Relaxed structures: ZrPt2Se4Te2

In ZrPt2Se4Te2, every Pt atom was replaced by V, Mo, Hf or Ta. Each began in the structure of ZrPt2Se4Te2, and the atoms and the lattice relaxed within its symmetry.

ZrPt2Se4Te2 (P3m1), relaxed in rev-vdW-DF2 (VASP):
{"group": "P3m1", "cell": {"a": 3.838, "c": 16.671}, "sites": [["Pt", "1a", 0, 0, 0.3564], ["Pt", "1a", 0, 0, 0.6495], ["Se", "1b", "1/3", "2/3", 0.0965], ["Se", "1b", "1/3", "2/3", 0.4346], ["Se", "1b", "1/3", "2/3", 0.7254], ["Se", "1c", "2/3", "1/3", 0.5739], ["Te", "1c", "2/3", "1/3", 0.2694], ["Te", "1c", "2/3", "1/3", 0.8906], ["Zr", "1a", 0, 0, 0.0037]]}

ZrV2Se4Te2 (P3m1), spin-polarized, relaxed in rev-vdW-DF2 (VASP):
{"group": "P3m1", "cell": {"a": 3.589, "c": 18.631}, "sites": [["Se", "1b", "1/3", "2/3", 0.0926], ["Se", "1b", "1/3", "2/3", 0.4267], ["Se", "1b", "1/3", "2/3", 0.7358], ["Se", "1c", "2/3", "1/3", 0.5789], ["Te", "1c", "2/3", "1/3", 0.2564], ["Te", "1c", "2/3", "1/3", 0.8958], ["V", "1a", 0, 0, 0.3522], ["V", "1a", 0, 0, 0.6576], ["Zr", "1a", 0, 0, 0.004]]}

ZrMo2Se4Te2 (P3m1), unstable to distortion according to a learned potential, relaxed in rev-vdW-DF2 (VASP):
{"group": "P3m1", "cell": {"a": 3.523, "c": 19.214}, "sites": [["Mo", "1a", 0, 0, 0.3485], ["Mo", "1a", 0, 0, 0.6582], ["Se", "1b", "1/3", "2/3", 0.0927], ["Se", "1b", "1/3", "2/3", 0.4299], ["Se", "1b", "1/3", "2/3", 0.7411], ["Se", "1c", "2/3", "1/3", 0.5754], ["Te", "1c", "2/3", "1/3", 0.2509], ["Te", "1c", "2/3", "1/3", 0.8983], ["Zr", "1a", 0, 0, 0.005]]}

ZrHf2Se4Te2 (P3m1), relaxed in r2SCAN+rVV10 (VASP):
{"group": "P3m1", "cell": {"a": 3.827, "c": 19.287}, "sites": [["Hf", "1a", 0, 0, 0.3454], ["Hf", "1a", 0, 0, 0.6615], ["Se", "1b", "1/3", "2/3", 0.0842], ["Se", "1b", "1/3", "2/3", 0.4219], ["Se", "1b", "1/3", "2/3", 0.7405], ["Se", "1c", "2/3", "1/3", 0.5826], ["Te", "1c", "2/3", "1/3", 0.2497], ["Te", "1c", "2/3", "1/3", 0.9081], ["Zr", "1a", 0, 0, 0.006]]}

ZrHf2Se4Te2 (P3m1), relaxed in rev-vdW-DF2 (VASP):
{"group": "P3m1", "cell": {"a": 3.796, "c": 19.145}, "sites": [["Hf", "1a", 0, 0, 0.345], ["Hf", "1a", 0, 0, 0.6619], ["Se", "1b", "1/3", "2/3", 0.0865], ["Se", "1b", "1/3", "2/3", 0.4237], ["Se", "1b", "1/3", "2/3", 0.7433], ["Se", "1c", "2/3", "1/3", 0.5806], ["Te", "1c", "2/3", "1/3", 0.2468], ["Te", "1c", "2/3", "1/3", 0.9061], ["Zr", "1a", 0, 0, 0.0061]]}

ZrTa2Se4Te2 (P3m1), relaxed in rev-vdW-DF2 (VASP):
{"group": "P3m1", "cell": {"a": 3.615, "c": 19.324}, "sites": [["Se", "1b", "1/3", "2/3", 0.0909], ["Se", "1b", "1/3", "2/3", 0.4267], ["Se", "1b", "1/3", "2/3", 0.743], ["Se", "1c", "2/3", "1/3", 0.5772], ["Ta", "1a", 0, 0, 0.3454], ["Ta", "1a", 0, 0, 0.6602], ["Te", "1c", "2/3", "1/3", 0.248], ["Te", "1c", "2/3", "1/3", 0.9026], ["Zr", "1a", 0, 0, 0.0061]]}

ZrTa2Se4Te2 (P3m1), held on the lattice of ZrPt2Se4Te2, relaxed in r2SCAN+rVV10 (VASP):
{"group": "P3m1", "cell": {"a": 3.826, "c": 17.077}, "sites": [["Se", "1b", "1/3", "2/3", 0.092], ["Se", "1b", "1/3", "2/3", 0.4306], ["Se", "1b", "1/3", "2/3", 0.7452], ["Se", "1c", "2/3", "1/3", 0.5753], ["Ta", "1a", 0, 0, 0.3477], ["Ta", "1a", 0, 0, 0.6601], ["Te", "1c", "2/3", "1/3", 0.2462], ["Te", "1c", "2/3", "1/3", 0.898], ["Zr", "1a", 0, 0, 0.0049]]}

ZrTa2Se4Te2 (P3m1), held on the lattice of ZrPt2Se4Te2, relaxed in rev-vdW-DF2 (VASP):
{"group": "P3m1", "cell": {"a": 3.838, "c": 16.671}, "sites": [["Se", "1b", "1/3", "2/3", 0.0942], ["Se", "1b", "1/3", "2/3", 0.4327], ["Se", "1b", "1/3", "2/3", 0.7473], ["Se", "1c", "2/3", "1/3", 0.5733], ["Ta", "1a", 0, 0, 0.348], ["Ta", "1a", 0, 0, 0.66], ["Te", "1c", "2/3", "1/3", 0.2441], ["Te", "1c", "2/3", "1/3", 0.8957], ["Zr", "1a", 0, 0, 0.0048]]}
